Ru3Zn2Sn (P-3m1)

This crystal was modelled from Co3Zn2Ge (P-3m1) by replacing Ge by Sn, then replacing Co by Ru.

Structure relaxed by PBEsol in the program VASP. Relaxed separately: the machine-learned potential PET-OMat-S.

Computing times, on virtual CPUs of a shared AMD EPYC server
Method | k-points | One run
PBEsol (VASP) | 10×10×7 | 73 s on 2 CPUs
PET-OMat-S | n/a | under 1 s on 1 CPU
One run is the wall time to compute the 6-atom cell from scratch, at fixed geometry with those k-points, plus any analysis of its bands, orbitals and charges, which differs between methods.

The density of states is a broadened average over interpolated bands, and can be 20% or more from the value at the Fermi level itself.

The crystal is trigonal (P-3m1). Its primitive cell in POSCAR format:
Ru3Zn2Sn
1.0
4.3124 0 0
-2.1562 3.7347 0
0 0 5.3173
Ru Zn Sn
3 2 1
Direct
0 0 0
0.3333 0.6667 0.3232
0.6667 0.3333 0.6768
0.3333 0.6667 0.8405
0.6667 0.3333 0.1595
0 0 0.5

Formation energy (eV/atom): PBEsol gives 0.048, PET-OMat-S gives 0.053
Volume per atom (Å³): PBEsol gives 14.27, PET-OMat-S gives 14.89
Bulk modulus (GPa): PET-OMat-S gives 177
Density of states at E_F (states/eV per atom): PBEsol gives 1.27

It has no band gap in PBEsol, and the states at the Fermi level are mainly Ru d.

At 0 K, PET-OMat-S finds a vibration that is very soft or unstable. In PBEsol it is unstable against its elements.